Relaxed structures from a DFT study of interstitial Au in Si3N4 (P31c)

They can include metastable forms and reference structures, such as a clean host or a free molecule. Learned potentials proposed many of the starting structures, and made any amorphous part.

A periodic cell (AuN48Si36, charge -3), relaxed in r2SCAN:
85
Lattice="3.8763 -6.7139 5.6197 -7.7525 0 5.6197 -3.8763 -6.7139 -5.6197" pbc="T T T"
N -3.916 -6.696 -3.959
N -2.823 -8.816 -2.631
N -6.324 -6.687 -2.573
N -2.669 -4.633 -2.546
N -1.673 -11.1 -1.251
N -5.044 -9.309 -1.264
N -8.763 -6.387 -1.282
N -1.056 -6.395 -1.232
Si -5.518 -6.104 -1.152
N -5.585 -4.379 -1.246
N -1.134 -2.651 -1.217
Si -3.583 -8.393 -1.139
N -3.902 -6.698 -1.128
Si -2.577 -5.597 -1.129
Si -6.15 -9.57 0.03
Si -7.984 -7.216 0.023
Si -5.244 -3.229 -0.001
Si -2.307 -2.878 0.025
Si -1.354 -9.976 0.062
Si -0.232 -7.202 0.073
N -2.614 -8.788 0.213
N -6.332 -6.712 0.238
N -2.672 -4.555 0.235
N -8.92 -6.789 1.431
N -5.372 -8.993 1.485
N -5.027 -4.054 1.539
N -1.703 -2.296 1.549
N -1.191 -10.828 1.574
Si -10.339 -7.781 1.636
Si -5.445 -7.253 1.648
N -1.052 -6.937 1.571
N -3.839 -6.665 1.642
Si -1.647 -0.561 1.642
Si 0.283 -11.721 1.668
Si -2.549 -7.833 1.719
Si -3.551 -4.977 1.667
N -3.85 -11.174 2.499
N 0.052 -4.447 2.525
N -7.77 -4.507 2.568
Si -4.07 -12.836 2.819
Si -5.184 -10.121 2.828
Si -7.973 -6.267 2.835
Si -0.123 -6.155 2.799
Si -6.202 -3.828 2.809
Si 1.647 -3.764 2.814
Si -1.296 -3.416 2.82
Si -2.319 -10.437 2.855
N 1.509 -6.706 2.942
Si -9.13 -3.494 2.888
N -6.441 -11.35 2.999
Au -7.768 -8.869 2.953
N -6.231 -6.526 2.985
N -2.602 -4.546 3.033
N -2.668 -8.813 3.059
N -6.526 -2.134 3.067
N -0.977 -6.359 4.348
N -5.545 -4.303 4.337
N -5.065 -9.45 4.405
Si 2.262 -6.151 4.382
Si -2.525 -5.561 4.442
Si -6.43 -12.3 4.452
N -3.884 -6.588 4.459
Si -5.507 -6.013 4.467
Si -7.434 -1.706 4.471
Si -4.002 -8.242 5.066
N 0.009 -8.938 5.299
N -3.858 -2.197 5.354
N -7.754 -8.913 5.561
Si -0.2 -7.247 5.606
Si -5.211 -3.244 5.639
Si -6.194 -9.63 5.715
N -6.619 -11.303 5.836
N 1.446 -6.736 5.81
N -6.406 -6.563 5.827
N -2.623 -4.54 5.844
N -2.589 -8.786 5.923
N -6.493 -2.093 5.859
Si -5.308 -7.438 6.956
N -5.072 -4.218 7.076
N -0.946 -7.023 7.174
N -5.693 -9.131 7.302
Si -2.473 -7.811 7.338
Si -3.532 -5.017 7.253
N -3.758 -6.685 7.363
N -3.855 -6.723 10.099

A periodic cell (AuN96Si72, charge -3), relaxed in r2SCAN:
169
Lattice="0 13.4278 0 11.6288 6.7139 0 -3.8763 6.7139 -11.2395" pbc="T T T"
Si -2.311 10.528 -11.225
Si 6.401 16.869 -11.219
Si 1.602 17.258 -11.232
N -2.433 13.363 -11.077
N -2.692 8.844 -11.028
N 1.26 11.292 -11.02
N 5.289 13.4 -11.025
N 1.229 15.562 -11.037
N -2.623 17.995 -11.04
N 5.158 18.057 -11.041
N 1.432 20.091 -11.037
N 5.101 22.279 -11.043
N -1.237 15.851 -9.811
N 2.374 17.827 -9.774
N -1.164 20.02 -9.84
N 2.735 9.34 -9.721
N -1.698 11.1 -9.696
N 2.856 13.095 -9.71
N 6.578 16.039 -9.702
N 6.748 19.856 -9.719
N 6.059 24.541 -9.725
Si 1.323 12.281 -9.601
Si -1.631 12.842 -9.626
Si 6.103 12.846 -9.592
N 0.009 13.385 -9.618
N 7.715 13.437 -9.61
Si 0.314 15.08 -9.64
Si 8.041 15.132 -9.599
Si -2.591 19.042 -9.642
Si 2.314 19.567 -9.615
N 3.923 20.163 -9.629
Si 4.219 21.849 -9.603
Si 5.213 18.993 -9.539
N 3.889 15.649 -8.754
N -0.019 8.908 -8.737
N 7.806 22.399 -8.723
Si -0.229 7.151 -8.451
Si 1.55 9.575 -8.46
Si -1.352 9.956 -8.433
Si 3.647 13.985 -8.434
Si -2.217 16.382 -8.44
Si 5.423 16.404 -8.414
Si 2.545 16.697 -8.433
Si 7.55 20.713 -8.441
Si 6.454 23.429 -8.438
N 1.297 15.432 -8.277
Au -0.027 17.927 -8.317
N -2.842 18.03 -8.275
N 1.505 20.297 -8.287
N -2.661 8.835 -8.211
N 1.189 11.27 -8.23
N -2.441 13.441 -8.227
N 5.281 13.426 -8.202
N 5.089 18.024 -8.199
N 5.163 22.277 -8.231
N -1.06 7.02 -6.898
N 2.186 9.104 -6.918
N -1.161 10.784 -6.897
N 6.574 10.82 -6.892
N 2.848 13.719 -6.894
N -1.695 15.744 -6.872
N 6.042 15.749 -6.895
N 2.671 17.381 -6.853
N 6.747 20.474 -6.897
Si 2.23 7.389 -6.808
Si 0.306 11.707 -6.803
Si 8.03 11.746 -6.793
N -0.008 13.404 -6.799
N 7.728 13.445 -6.778
Si -1.63 14.006 -6.802
Si 6.102 14.028 -6.794
Si 1.31 14.523 -6.808
Si 9.054 14.554 -6.797
N 3.847 20.242 -6.812
Si 5.2 21.27 -6.808
Si 3.735 18.594 -6.183
N 3.885 11.204 -5.927
N 7.753 17.903 -5.943
N -0.017 17.922 -5.689
Si -0.23 6.214 -5.59
Si 2.531 10.178 -5.63
Si 5.449 10.537 -5.622
Si 3.657 12.883 -5.62
Si -1.366 16.868 -5.578
Si 6.369 16.898 -5.645
Si 9.315 17.244 -5.629
Si 7.534 19.59 -5.636
Si 1.544 17.194 -5.545
N 1.342 6.857 -5.433
N 5.113 8.86 -5.405
N 1.246 11.323 -5.412
N 8.976 11.32 -5.412
N 5.291 13.421 -5.399
N 1.143 15.509 -5.41
N 8.95 15.564 -5.407
N 9.186 20.104 -5.414
N 5.156 18.062 -5.326
Si 2.444 5.973 -4.318
N -1.189 2.572 -4.065
N -1.071 6.462 -4.085
N 2.743 9.35 -4.111
N 6.068 11.122 -4.093
N 2.848 13.118 -4.09
N 6.586 16.054 -4.099
N 9.933 17.814 -4.093
N 6.795 19.832 -4.069
Si 4.216 8.428 -3.978
Si 1.317 12.295 -3.981
Si 9.067 12.319 -3.983
Si 6.12 12.855 -3.986
N -0.009 13.397 -3.966
N 7.743 13.433 -3.979
Si 0.293 15.097 -3.963
Si 8.057 15.136 -3.986
N 2.036 17.711 -3.96
Si 9.993 19.545 -3.984
N 3.983 6.753 -3.883
Si 5.267 19.041 -3.911
N 0.01 8.941 -3.143
N 7.759 8.962 -3.108
N 3.871 15.659 -3.098
Si -0.137 7.228 -2.845
Si 7.56 7.276 -2.801
Si 1.585 9.574 -2.84
Si 9.329 9.606 -2.789
Si 6.412 10.006 -2.807
Si 3.656 13.972 -2.814
Si 5.447 16.316 -2.815
Si 10.287 16.676 -2.827
N 1.498 6.705 -2.712
Si 2.487 16.655 -2.749
N 5.133 8.865 -2.585
N 1.216 11.271 -2.607
N 8.966 11.295 -2.602
N 5.3 13.444 -2.599
N 1.237 15.463 -2.572
N 8.992 15.545 -2.601
N 5.12 17.999 -2.55
N 9.194 20.162 -2.587
N 6.733 7.022 -1.284
Si 2.251 7.24 -1.264
N 2.209 9.001 -1.322
N 9.941 9.021 -1.262
N 6.607 10.826 -1.288
N 2.854 13.701 -1.296
N 10.635 13.734 -1.305
N 6.071 15.728 -1.286
N 10.472 17.507 -1.297
N 2.739 4.05 -1.233
Si 4.193 4.998 -1.155
N 3.898 6.699 -1.153
Si 10.009 7.286 -1.157
Si 5.194 7.839 -1.184
Si 0.321 11.694 -1.181
Si 8.088 11.735 -1.161
N 0.002 13.393 -1.15
N 7.765 13.433 -1.184
Si 6.13 13.995 -1.174
Si 9.099 14.541 -1.185
Si 1.322 14.508 -1.141
N 0.003 4.464 -0.315
N 3.882 11.17 -0.308
N 7.759 17.9 -0.341
Si 7.528 6.155 -0.007
Si 2.531 10.103 -0.019
Si 3.651 12.866 -0.003
Si 11.413 12.872 -0.012
Si 6.416 16.856 -0.013
Si 9.33 17.248 -0.015

A periodic cell (AuN48Si36, charge +1), relaxed in HSE06:
85
Lattice="3.8763 -6.7139 5.6197 -7.7525 0 5.6197 -3.8763 -6.7139 -5.6197" pbc="T T T"
N -3.899 -6.704 -3.985
N -2.728 -8.862 -2.615
N -6.344 -6.692 -2.597
N -2.632 -4.602 -2.605
N -1.728 -11.124 -1.271
N -5.055 -9.335 -1.279
N -8.789 -6.408 -1.279
N -1.04 -6.377 -1.272
N -5.57 -4.398 -1.281
N -1.177 -2.61 -1.28
Si -3.592 -8.411 -1.172
N -3.89 -6.712 -1.171
Si -5.52 -6.13 -1.18
Si -2.585 -5.577 -1.169
Si -1.394 -10.004 0.008
Si -6.198 -9.604 -0.011
Si -7.984 -7.263 -0.012
Si -0.239 -7.227 0.008
Si -5.233 -3.274 -0.002
Si -2.32 -2.878 -0.001
N -2.64 -8.82 0.204
N -6.342 -6.739 0.205
N -2.689 -4.566 0.213
N -1.163 -10.793 1.532
N -5.586 -9.02 1.54
N -8.796 -7.025 1.539
N -1.036 -7.032 1.532
N -5.052 -4.097 1.528
N -1.698 -2.312 1.53
Si 0.301 -11.722 1.637
Si -10.357 -7.834 1.623
Si -2.573 -7.835 1.637
Si -5.507 -7.264 1.624
N -3.881 -6.708 1.635
Si -3.575 -5.003 1.638
Si -1.652 -0.579 1.637
N -3.869 -11.196 2.486
N -7.769 -4.451 2.487
N -0.032 -4.487 2.487
Si -4.109 -12.88 2.803
Si -2.306 -10.538 2.814
Si -5.2 -10.168 2.808
Si -0.244 -6.169 2.815
Si -7.996 -6.119 2.808
Si -6.191 -3.816 2.803
Si 1.525 -3.849 2.809
Si -9.119 -3.426 2.814
Si -1.371 -3.438 2.804
N -6.485 -11.345 3.005
Au -7.765 -8.951 3.045
N -2.692 -8.854 3.015
N 1.407 -6.677 3.015
N -6.334 -6.642 3.006
N -2.646 -4.597 3.024
N -6.556 -2.133 3.024
N -5.027 -9.347 4.348
N -1.047 -6.413 4.34
N -5.581 -4.393 4.34
Si -6.444 -12.318 4.449
N -3.889 -6.713 4.449
Si -2.572 -5.591 4.441
Si -7.455 -1.7 4.441
Si -3.561 -8.41 4.451
Si -5.51 -6.121 4.45
Si 2.227 -6.148 4.451
N -7.767 -8.949 5.273
N -0.015 -8.95 5.306
N -3.891 -2.236 5.311
Si -6.163 -9.616 5.627
Si -0.242 -7.268 5.618
Si -5.242 -3.268 5.608
N -6.566 -11.288 5.824
N -2.633 -8.825 5.833
N -6.342 -6.741 5.825
N 1.403 -6.744 5.833
N -2.688 -4.573 5.826
N -6.516 -2.108 5.826
N -1.044 -7.014 7.149
N -5.596 -9.023 7.151
Si -3.562 -5.037 7.243
N -5.042 -4.088 7.159
Si -2.568 -7.839 7.258
Si -5.522 -7.29 7.258
N -3.892 -6.723 7.255
N -3.891 -6.712 10.069

A periodic cell (AuN48Si36, net moment 1 μB), relaxed in HSE06:
85
Lattice="3.8763 -6.7139 5.6197 -7.7525 0 5.6197 -3.8763 -6.7139 -5.6197" pbc="T T T"
N -3.9 -6.71 -3.987
N -2.76 -8.853 -2.633
N -6.345 -6.689 -2.6
N -2.63 -4.602 -2.603
N -1.711 -11.126 -1.267
N -5.053 -9.33 -1.283
N -8.781 -6.427 -1.283
N -1.029 -6.388 -1.267
N -5.567 -4.403 -1.279
N -1.161 -2.622 -1.28
Si -3.586 -8.413 -1.173
N -3.885 -6.711 -1.169
Si -5.517 -6.136 -1.18
Si -2.571 -5.584 -1.171
Si -1.373 -10.007 0.021
Si -6.175 -9.601 0.002
Si -7.985 -7.263 0.002
Si -0.229 -7.24 0.021
Si -5.22 -3.279 -0.007
Si -2.308 -2.883 -0.007
N -2.621 -8.816 0.198
N -6.336 -6.744 0.205
N -2.679 -4.567 0.209
N -1.177 -10.828 1.538
N -5.447 -9.022 1.486
N -1.038 -7.001 1.538
N -8.849 -6.922 1.487
N -5.034 -4.093 1.524
N -1.697 -2.314 1.525
Si 0.306 -11.731 1.635
Si -10.342 -7.824 1.616
Si -2.561 -7.834 1.636
Si -5.482 -7.279 1.616
N -3.862 -6.701 1.633
Si -3.558 -5.002 1.639
Si -1.647 -0.581 1.639
N -3.878 -11.191 2.505
N -7.755 -4.477 2.505
N -0.002 -4.479 2.505
Si -4.115 -12.874 2.804
Si -2.312 -10.546 2.814
Si -5.232 -10.155 2.804
Si -7.977 -6.168 2.804
Si -0.226 -6.157 2.814
Si -6.179 -3.841 2.803
Si 1.573 -3.826 2.804
Si -9.098 -3.445 2.814
Si -1.342 -3.433 2.803
N -6.463 -11.395 2.987
Au -7.754 -8.955 3.034
N -2.672 -8.855 3.017
N 1.419 -6.692 3.017
N -6.288 -6.617 2.988
N -2.622 -4.595 3.02
N -6.545 -2.152 3.02
N -1.031 -6.41 4.34
N -5.555 -4.392 4.337
Si -6.432 -12.329 4.448
N -5.02 -9.348 4.353
Si -3.552 -8.415 4.449
Si -5.494 -6.121 4.447
Si 2.24 -6.15 4.449
Si -2.556 -5.588 4.44
Si -7.439 -1.712 4.44
N -3.87 -6.714 4.451
N -0.002 -8.954 5.294
N -3.878 -2.24 5.342
N -7.755 -8.954 5.434
Si -6.157 -9.614 5.641
Si -0.232 -7.273 5.613
Si -5.228 -3.284 5.622
N -6.567 -11.29 5.818
N -2.618 -8.832 5.829
N -6.326 -6.756 5.818
N 1.412 -6.751 5.829
N -2.674 -4.575 5.825
N -6.503 -2.117 5.826
N -1.029 -7.028 7.145
N -5.091 -4.205 7.106
N -5.545 -9.034 7.158
Si -3.564 -5.046 7.236
Si -2.555 -7.852 7.259
Si -5.505 -7.298 7.255
N -3.873 -6.739 7.253
N -3.88 -6.725 10.07

A periodic cell (AuN48Si36, charge -1), relaxed in HSE06:
85
Lattice="3.8763 -6.7139 5.6197 -7.7525 0 5.6197 -3.8763 -6.7139 -5.6197" pbc="T T T"
N -3.915 -6.709 -3.989
N -2.809 -8.832 -2.644
N -6.362 -6.673 -2.605
N -2.643 -4.602 -2.603
N -1.7 -11.124 -1.256
N -5.06 -9.32 -1.284
N -8.784 -6.439 -1.283
N -1.032 -6.401 -1.254
N -5.581 -4.399 -1.28
N -1.158 -2.636 -1.281
Si -3.594 -8.404 -1.17
N -3.896 -6.7 -1.166
Si -5.53 -6.13 -1.182
Si -2.567 -5.587 -1.173
Si -1.362 -10.003 0.036
Si -6.17 -9.594 0.011
Si -7.994 -7.264 0.011
Si -0.23 -7.252 0.038
Si -5.22 -3.279 -0.011
Si -2.308 -2.882 -0.012
N -2.612 -8.803 0.192
N -6.341 -6.74 0.205
N -2.679 -4.562 0.205
N -5.36 -9.01 1.44
N -8.899 -6.856 1.446
N -1.209 -10.856 1.546
N -1.048 -6.96 1.546
N -5.027 -4.09 1.52
N -1.703 -2.311 1.521
Si 0.293 -11.732 1.634
Si -10.345 -7.813 1.61
Si -2.557 -7.823 1.634
Si -5.47 -7.281 1.61
N -3.853 -6.689 1.629
Si -3.548 -4.995 1.641
Si -1.659 -0.576 1.641
N -3.921 -11.166 2.526
N -7.754 -4.524 2.525
N 0.038 -4.456 2.525
Si -4.139 -12.852 2.802
Si -2.344 -10.546 2.813
Si -5.314 -10.118 2.806
Si -7.968 -6.25 2.809
Si -0.21 -6.132 2.812
Si -6.184 -3.87 2.802
Si 1.641 -3.777 2.806
Si -9.083 -3.473 2.813
Si -1.312 -3.423 2.802
N -6.455 -11.453 2.975
Au -7.751 -8.957 2.955
N -2.666 -8.845 3.018
N 1.424 -6.702 3.018
N -6.244 -6.581 2.974
N -2.6 -4.588 3.014
N -6.551 -2.173 3.015
N -1.02 -6.401 4.338
N -5.542 -4.389 4.337
N -5.029 -9.339 4.364
Si -3.558 -8.417 4.447
Si 2.24 -6.146 4.447
Si -2.545 -5.58 4.437
Si -7.437 -1.725 4.439
Si -6.435 -12.342 4.452
N -3.855 -6.71 4.454
Si -5.482 -6.118 4.45
N -0.002 -8.954 5.284
N -3.877 -2.24 5.34
N -7.755 -8.954 5.593
Si -0.233 -7.274 5.609
Si -5.223 -3.291 5.631
Si -6.167 -9.607 5.657
N -6.582 -11.289 5.812
N -2.615 -8.833 5.825
N -6.319 -6.769 5.811
N 1.408 -6.754 5.825
N -2.669 -4.573 5.825
N -6.504 -2.123 5.826
N -1.029 -7.034 7.141
N -5.124 -4.284 7.062
N -5.506 -9.047 7.168
N -3.868 -6.752 7.249
Si -3.572 -5.056 7.23
Si -2.553 -7.864 7.26
Si -5.498 -7.309 7.253
N -3.884 -6.74 10.074

A periodic cell (AuN48Si36, charge -2, net moment 1 μB), relaxed in HSE06:
85
Lattice="3.8763 -6.7139 5.6197 -7.7525 0 5.6197 -3.8763 -6.7139 -5.6197" pbc="T T T"
N -3.899 -6.702 -3.991
N -2.975 -8.804 -2.607
N -6.369 -6.637 -2.613
N -2.638 -4.604 -2.607
N -5.099 -9.319 -1.261
N -8.779 -6.458 -1.262
N -1.034 -6.414 -1.277
N -5.588 -4.378 -1.282
N -1.152 -2.641 -1.279
N -1.715 -11.123 -1.25
Si -5.549 -6.105 -1.181
Si -2.574 -5.588 -1.177
Si -3.658 -8.385 -1.119
N -3.92 -6.671 -1.13
Si -1.38 -10.002 0.027
Si -6.177 -9.604 0.036
Si -7.988 -7.278 0.023
Si -0.237 -7.262 0.026
Si -5.207 -3.271 -0.014
Si -2.299 -2.871 -0.003
N -2.613 -8.783 0.201
N -6.352 -6.715 0.212
N -2.661 -4.556 0.198
N -5.308 -8.971 1.406
N -1.037 -6.951 1.54
N -8.869 -6.878 1.48
N -5.012 -4.08 1.522
N -1.708 -2.296 1.527
Si 0.288 -11.729 1.627
N -1.212 -10.839 1.55
Si -2.551 -7.809 1.645
Si -5.457 -7.265 1.598
N -3.843 -6.663 1.648
Si -3.522 -4.976 1.644
Si -1.649 -0.559 1.644
Si -10.324 -7.851 1.659
N -3.954 -11.128 2.541
N -7.747 -4.488 2.513
N 0.079 -4.433 2.515
Si -4.168 -12.813 2.807
Si -2.37 -10.53 2.811
Si -5.42 -10.072 2.826
Au -7.776 -9.129 2.834
Si -7.97 -6.188 2.801
Si -0.189 -6.101 2.803
Si -6.168 -3.85 2.803
Si 1.724 -3.687 2.775
Si -9.096 -3.457 2.812
Si -1.258 -3.396 2.808
N -6.41 -11.579 2.949
N -2.647 -8.823 3.029
N 1.425 -6.718 3.018
N -6.278 -6.623 2.979
N -2.565 -4.577 3.008
N -6.529 -2.165 3.031
N -1.006 -6.394 4.332
N -5.542 -4.398 4.321
N -5.001 -9.339 4.4
N -3.849 -6.701 4.449
Si -5.483 -6.126 4.449
Si 2.238 -6.136 4.437
Si -2.53 -5.569 4.431
Si -6.435 -12.373 4.457
Si -3.548 -8.413 4.455
Si -7.431 -1.732 4.455
N 0.009 -8.949 5.28
N -3.887 -2.258 5.37
N -7.771 -8.957 5.518
Si -6.177 -9.604 5.641
Si -0.222 -7.265 5.608
Si -5.228 -3.329 5.664
N -6.584 -11.293 5.803
N -2.594 -8.83 5.83
N -6.327 -6.798 5.793
N 1.416 -6.748 5.822
N -2.645 -4.586 5.833
N -6.505 -2.142 5.846
N -5.153 -4.457 6.987
N -1.016 -7.037 7.142
N -5.544 -9.049 7.169
Si -5.504 -7.308 7.246
N -3.864 -6.804 7.24
Si -3.57 -5.105 7.216
Si -2.534 -7.871 7.266
N -3.893 -6.757 10.087

A periodic cell (AuN48Si36, charge -3), relaxed in HSE06:
85
Lattice="3.8763 -6.7139 5.6197 -7.7525 0 5.6197 -3.8763 -6.7139 -5.6197" pbc="T T T"
N -4.156 -6.777 -4.105
Si -2.786 -7.81 -3.933
Si -3.347 -5.229 -3.923
N -3.015 -8.955 -2.668
N -6.4 -6.726 -2.605
N -2.763 -4.37 -2.477
N -1.699 -11.124 -1.281
N -5.082 -9.356 -1.257
N -3.814 -6.718 -1.258
Si -5.441 -6.166 -1.266
Si -2.48 -5.591 -1.254
N -5.593 -4.434 -1.297
N -1.154 -2.598 -1.263
Si -3.614 -8.435 -1.156
N -8.767 -6.396 -1.212
N -0.93 -6.313 -1.249
Si -1.313 -10.041 0.048
Si -6.205 -9.573 0.018
Si -0.216 -7.224 -0.023
Si -5.245 -3.32 -0.022
Si -2.349 -2.927 -0.042
N -6.12 -6.848 0.1
N -2.607 -8.85 0.184
Si -7.847 -7.15 0.181
N -2.679 -4.604 0.19
N -1.134 -10.879 1.537
N -5.431 -9.035 1.499
N -1.008 -7.043 1.535
N -5.042 -4.111 1.516
N -1.817 -2.357 1.514
Si -2.526 -7.863 1.615
Si -5.431 -7.275 1.612
N -3.8 -6.719 1.622
Si -3.542 -5.011 1.618
Si -1.815 -0.623 1.593
N -9.725 -6.387 1.971
N -7.799 -4.497 2.447
N -3.883 -11.212 2.506
Si -8.069 -6.316 2.5
N -0.019 -4.527 2.499
Si -2.28 -10.579 2.767
Si -5.216 -10.16 2.799
Au -7.996 -8.777 2.752
Si -0.233 -6.192 2.808
Si -6.234 -3.9 2.792
Si 1.561 -3.831 2.791
Si -9.113 -3.441 2.825
Si -1.322 -3.422 2.801
Si -4.143 -12.889 2.857
N -6.229 -6.536 2.926
N -6.483 -11.36 2.988
N -2.675 -8.878 3.004
N 1.418 -6.708 3.011
N -2.628 -4.59 3.016
N -6.563 -2.175 3.021
N -5.046 -9.335 4.338
N -1.08 -6.435 4.321
N -5.567 -4.361 4.347
Si -3.569 -8.416 4.424
N -3.88 -6.711 4.449
Si -5.518 -6.099 4.414
Si 2.229 -6.148 4.447
Si -2.584 -5.575 4.429
Si -6.425 -12.311 4.464
Si -7.431 -1.702 4.457
N -0.047 -8.977 5.272
N -3.882 -2.19 5.342
N -7.747 -8.94 5.427
Si -6.182 -9.604 5.647
Si -0.304 -7.303 5.594
Si -5.226 -3.232 5.639
N -6.592 -11.262 5.795
N -2.634 -8.843 5.812
N -6.304 -6.762 5.8
N 1.307 -6.756 5.772
N -2.69 -4.567 5.826
N -6.512 -2.086 5.857
N -5.521 -9.019 7.148
N -5.122 -4.261 7.076
Si -5.505 -7.296 7.237
N -1.056 -7.043 7.16
Si -3.578 -5.048 7.234
Si -2.575 -7.881 7.263
N -3.869 -6.744 7.253
N -3.881 -6.714 10.041

A periodic cell (AuN48Si36, charge -4, net moment 1 μB), relaxed in HSE06:
85
Lattice="3.8763 -6.7139 5.6197 -7.7525 0 5.6197 -3.8763 -6.7139 -5.6197" pbc="T T T"
N -4.032 -6.776 -4.18
Si -3.364 -5.177 -3.892
N -3.005 -8.924 -2.716
N -6.357 -6.721 -2.646
N -2.858 -4.21 -2.466
Si -2.485 -5.65 -1.423
N -1.687 -11.12 -1.299
N -5.098 -9.357 -1.276
N -8.768 -6.407 -1.316
N -5.634 -4.444 -1.293
N -1.188 -2.546 -1.284
Si -3.628 -8.427 -1.206
N -3.897 -6.726 -1.205
Si -5.528 -6.192 -1.206
N -0.851 -6.233 -1.1
Si -2.355 -2.958 -0.065
Si -1.325 -10.034 0.029
Si -6.242 -9.563 -0.009
Si -0.178 -7.236 0.041
Si -5.24 -3.331 -0.028
N -2.708 -4.63 0.133
N -2.61 -8.842 0.154
Si -8.131 -7.221 0.212
N -6.314 -6.83 0.155
N -1.145 -10.885 1.513
N -5.466 -9.035 1.484
N -5.047 -4.123 1.512
N -1.802 -2.363 1.489
Si -2.553 -7.867 1.597
Si -10.265 -7.73 1.607
Si -5.5 -7.271 1.6
N -1.005 -7.083 1.573
N -3.844 -6.735 1.609
Si -3.537 -5.03 1.574
Si -1.702 -0.625 1.566
N -3.879 -11.213 2.455
N -9.811 -6.275 2.476
N -7.807 -4.458 2.523
N -0.01 -4.536 2.5
Au -8.006 -8.714 2.74
Si -8.065 -6.23 2.74
Si -4.107 -12.899 2.798
Si -2.282 -10.591 2.758
Si -5.21 -10.164 2.775
Si -0.221 -6.199 2.815
Si -6.219 -3.888 2.8
Si 1.552 -3.806 2.776
Si -9.149 -3.399 2.837
Si -1.31 -3.421 2.774
N -6.501 -11.324 2.992
N -2.68 -8.889 2.988
N 1.434 -6.712 3.007
N -6.218 -6.533 2.961
N -2.614 -4.614 2.982
N -6.543 -2.168 3.017
N -5.033 -9.347 4.322
N -1.053 -6.429 4.329
N -5.535 -4.396 4.328
Si -6.407 -12.327 4.446
Si -3.554 -8.431 4.418
N -3.849 -6.726 4.448
Si -5.482 -6.116 4.425
Si 2.253 -6.15 4.438
Si -2.565 -5.576 4.415
Si -7.433 -1.724 4.462
N -0.049 -8.979 5.273
N -3.934 -2.233 5.324
N -7.726 -8.96 5.425
Si -6.152 -9.626 5.645
Si -0.265 -7.307 5.588
Si -5.27 -3.278 5.623
N -6.515 -11.302 5.822
N -2.631 -8.854 5.81
N -6.262 -6.777 5.817
N 1.347 -6.755 5.771
N -2.683 -4.57 5.813
N -6.615 -2.253 5.846
N -5.481 -9.011 7.125
N -1.041 -7.046 7.127
N -5.113 -4.264 7.085
Si -5.467 -7.297 7.245
N -3.839 -6.737 7.249
Si -3.567 -5.038 7.23
Si -2.554 -7.883 7.255
N -3.863 -6.721 10.013

A periodic cell (AuN48Si36, charge -5), relaxed in HSE06:
85
Lattice="3.8763 -6.7139 5.6197 -7.7525 0 5.6197 -3.8763 -6.7139 -5.6197" pbc="T T T"
N -4.049 -6.765 -4.205
Si -3.369 -5.182 -3.889
N -3.103 -8.93 -2.743
N -6.353 -6.717 -2.644
N -2.872 -4.194 -2.473
Si -2.466 -5.651 -1.446
N -1.681 -11.126 -1.292
N -5.113 -9.344 -1.258
N -8.752 -6.392 -1.269
N -5.638 -4.446 -1.289
N -1.226 -2.517 -1.307
Si -3.642 -8.413 -1.205
N -3.886 -6.713 -1.206
Si -5.522 -6.2 -1.198
N -0.837 -6.242 -1.134
Si -2.358 -2.95 -0.068
Si -1.322 -10.035 0.026
Si -6.263 -9.537 0.007
Si -0.17 -7.227 0.021
Si -5.239 -3.334 -0.027
N -2.605 -8.835 0.147
N -6.277 -6.865 0.145
N -2.695 -4.624 0.123
Si -8.18 -7.209 0.354
N -1.155 -10.878 1.515
N -5.479 -9.035 1.508
Si -10.269 -7.726 1.547
N -5.038 -4.125 1.51
N -1.815 -2.356 1.484
Si -2.535 -7.861 1.592
Si -5.481 -7.267 1.595
N -0.988 -7.077 1.566
N -3.819 -6.729 1.613
Si -3.511 -5.021 1.573
Si -1.708 -0.621 1.563
N -3.882 -11.216 2.465
N -9.84 -6.267 2.487
N 0.019 -4.537 2.509
N -7.807 -4.43 2.526
Si -8.066 -6.214 2.627
Si -4.108 -12.904 2.835
Si -2.286 -10.592 2.761
Si -5.217 -10.172 2.783
Au -8.06 -8.763 2.801
Si -0.209 -6.191 2.816
Si -6.212 -3.885 2.799
Si 1.592 -3.768 2.771
Si -9.163 -3.39 2.832
Si -1.245 -3.384 2.772
N -6.498 -11.342 2.997
N -2.674 -8.887 2.984
N 1.439 -6.724 3.007
N -6.207 -6.558 2.96
N -2.579 -4.601 2.973
N -6.536 -2.167 3.017
N -5.027 -9.349 4.326
N -1.049 -6.428 4.33
N -5.502 -4.405 4.306
Si -3.547 -8.426 4.415
N -3.833 -6.722 4.448
Si 2.258 -6.156 4.435
Si -5.473 -6.122 4.41
Si -2.554 -5.558 4.407
Si -6.401 -12.346 4.463
Si -7.445 -1.751 4.462
N -0.057 -8.975 5.276
N -7.72 -8.958 5.426
N -3.966 -2.224 5.39
Si -6.15 -9.628 5.645
Si -0.268 -7.301 5.595
Si -5.3 -3.295 5.625
N -6.522 -11.3 5.825
N -2.628 -8.853 5.81
N -6.253 -6.78 5.806
N 1.341 -6.75 5.769
N -2.676 -4.562 5.813
N -6.706 -2.373 5.83
N -5.477 -9.005 7.116
N -1.037 -7.046 7.143
N -5.122 -4.311 7.063
Si -5.464 -7.29 7.239
N -3.832 -6.742 7.245
Si -3.565 -5.041 7.225
Si -2.55 -7.885 7.259
N -3.859 -6.737 10.011
